Relaxed structures: CdZn2O3

In CdZn2O3, every Cd atom was replaced by Mg, Ge or Hg. Each began in the structure of CdZn2O3, and the atoms and the lattice relaxed within its symmetry.

CdZn2O3 (C2), relaxed in PBE (VASP):
{"group": "C2", "cell": {"a": 10.74, "b": 4.79, "c": 6.791, "beta": 108.54}, "sites": [["Cd", "4c", 0.1633, 0.1649, 0.8255], ["O", "4c", 0.0142, 0.8968, 0.2577], ["O", "4c", 0.1555, 0.4116, 0.0955], ["O", "4c", 0.1653, 0.4415, 0.5655], ["Zn", "2a", 0, 0.6668, 0], ["Zn", "2b", 0, 0.6688, 0.5], ["Zn", "4c", 0.1672, 0.1673, 0.3398]]}

MgZn2O3 (C2), relaxed in PBE (VASP):
{"group": "C2", "cell": {"a": 10.296, "b": 4.628, "c": 6.523, "beta": 108.13}, "sites": [["Mg", "4c", 0.1662, 0.1663, 0.8321], ["O", "4c", 0.0009, 0.9185, 0.7511], ["O", "4c", 0.1666, 0.4149, 0.5848], ["O", "4c", 0.1688, 0.4166, 0.0807], ["Zn", "2a", 0, 0.6625, 0], ["Zn", "2b", 0, 0.6675, 0.5], ["Zn", "4c", 0.1669, 0.1688, 0.3321]]}

GeZn2O3 (C2), held on the lattice of CdZn2O3, relaxed in PBE (VASP):
{"group": "C2", "cell": {"a": 10.74, "b": 4.79, "c": 6.791, "beta": 108.54}, "sites": [["Ge", "4c", 0.153, 0.1411, 0.7961], ["O", "4c", 0.0181, 0.9232, 0.2503], ["O", "4c", 0.14, 0.3648, 0.0171], ["O", "4c", 0.1589, 0.4521, 0.5602], ["Zn", "2a", 0, 0.6609, 0], ["Zn", "2b", 0, 0.6946, 0.5], ["Zn", "4c", 0.1767, 0.1911, 0.3215]]}
